Magnetic moments of TiNiSi3 (Cmmm)

The starting structure is that of ScNiSi3 (Cmmm), with Sc replaced by Ti.

Method
VASP relaxed the atoms and the lattice in PBE, with PBE PAW potentials (Si, Ti_pv, Ni_pv), a 520 eV cutoff, Gaussian smearing of 0.1 eV and 7×7×7 k-points along the computed cell's own vectors. The spins are collinear and spin–orbit coupling is left out, so no moment has an orbital part. An atom's moment is the part within a sphere round it, so the atoms' moments needn't add up to the cell's.

Computing times, on virtual CPUs of a shared Intel Xeon server
Method | k-points | Work | Runs | Total CPU time
PBE (VASP) | 7×7×7 | 1 cell of 10 atoms, relaxed | 6 | 2.4 h
A total includes any relaxation, mostly from another method's geometry, and further runs for band edges, spin states, other properties or references, whose cells and meshes can differ.

The PBE formation energy is against the pure elements, each relaxed by the same method, and has no fitted corrections. In a test on known compounds, such values lay typically 0.05 eV per atom from measured enthalpies, and over 0.18 in one case of ten. It doesn't show whether the crystal is stable against other compounds.

Structure
The crystal is orthorhombic (Cmmm). Its 10-atom cell in POSCAR format:
TiNiSi3
1.0
0 0 -3.6901
-3.8426 0 0
-1.9213 10.125 0
Si Ti Ni
6 2 2
Direct
0.5 0.7204 0.5593
0 0.4427 0.1146
0.5 0.2796 0.4407
0 0.5573 0.8854
0.5 0.9414 0.1172
0.5 0.0586 0.8828
0 0.1762 0.6475
0 0.8238 0.3525
0.5 0.6147 0.7705
0.5 0.3853 0.2295

Spin moments in μB, in the same order of atoms:
PBE: 0.00 0.00 0.00 0.00 0.00 0.00 0.00 0.00 0.00 0.00

Results
Net spin moment of the 10-atom cell: PBE gives 0.00 μB
Formation energy: PBE gives −0.418 eV/atom
Volume: PBE gives 14.36 Å³ per atom

In PBE the state given has no atom with a moment of 0.1 μB or more, and no gap or one of under 0.1 eV. Its spins started with sizes of 1.5 μB on Ni. The crystal was first relaxed from a start with parallel spins, and two other patterns of signs were then tried at that geometry. Both ended with much the same moments as the first. An order that wasn't tried may lie lower. The relaxation kept the symmetry of the atoms and their starting spins. Any distortions of under 0.02 Å were then averaged out.